Relaxed structures: Ni9ZnSb2

The Zn and Sb atoms of Ni9ZnSb2 were arranged in different patterns on the sites that they share. All patterns used one cell of 24 atoms with 6 of these sites, and the atoms and the lattice relaxed.

Ni9ZnSb2 (P4/mmm), spin-polarized, relaxed in r2SCAN:
{"group": "P4/mmm", "cell": {"a": 3.656, "c": 10.807}, "sites": [["Ni", "1a", 0, 0, 0], ["Ni", "2e", 0, 0.5, 0.5], ["Ni", "2g", 0, 0, 0.3327], ["Ni", "4i", 0, 0.5, 0.1566], ["Sb", "2h", 0.5, 0.5, 0.3245], ["Zn", "1c", 0.5, 0.5, 0]]}

Ni9ZnSb2 (P4/mmm), spin-polarized, relaxed in PBEsol:
{"group": "P4/mmm", "cell": {"a": 3.646, "c": 10.749}, "sites": [["Ni", "1a", 0, 0, 0], ["Ni", "2e", 0, 0.5, 0.5], ["Ni", "2g", 0, 0, 0.3328], ["Ni", "4i", 0, 0.5, 0.1572], ["Sb", "2h", 0.5, 0.5, 0.324], ["Zn", "1c", 0.5, 0.5, 0]]}

Ni9ZnSb2 (I4/mmm), I4/mmm order with 67% unlike pairs, relaxed in PBEsol:
{"group": "I4/mmm", "cell": {"a": 5.133, "c": 21.707}, "sites": [["Ni", "4c", 0, 0.5, 0], ["Ni", "8f", 0.25, 0.25, 0.25], ["Ni", "8g", 0, 0.5, 0.1674], ["Ni", "16m", 0.2461, 0.2461, 0.0853], ["Sb", "2a", 0, 0, 0], ["Sb", "2b", 0, 0, 0.5], ["Sb", "4e", 0, 0, 0.3319], ["Zn", "4e", 0, 0, 0.1687]]}

Ni9ZnSb2 (I4/mmm), I4/mmm order with 56% unlike pairs, relaxed in r2SCAN:
{"group": "I4/mmm", "cell": {"a": 5.143, "c": 21.789}, "sites": [["Ni", "4d", 0, 0.5, 0.25], ["Ni", "8g", 0, 0.5, 0.0832], ["Ni", "8h", 0.2415, 0.2415, 0.5], ["Ni", "16m", 0.2461, 0.2461, 0.3351], ["Sb", "4e", 0, 0, 0.0805], ["Sb", "4e", 0, 0, 0.2485], ["Zn", "4e", 0, 0, 0.4175]]}

Ni9ZnSb2 (I4/mmm), I4/mmm order with 56% unlike pairs, relaxed in PBEsol:
{"group": "I4/mmm", "cell": {"a": 5.129, "c": 21.723}, "sites": [["Ni", "4d", 0, 0.5, 0.25], ["Ni", "8g", 0, 0.5, 0.0832], ["Ni", "8h", 0.2416, 0.2416, 0.5], ["Ni", "16m", 0.2461, 0.2461, 0.3351], ["Sb", "4e", 0, 0, 0.0805], ["Sb", "4e", 0, 0, 0.2484], ["Zn", "4e", 0, 0, 0.4175]]}
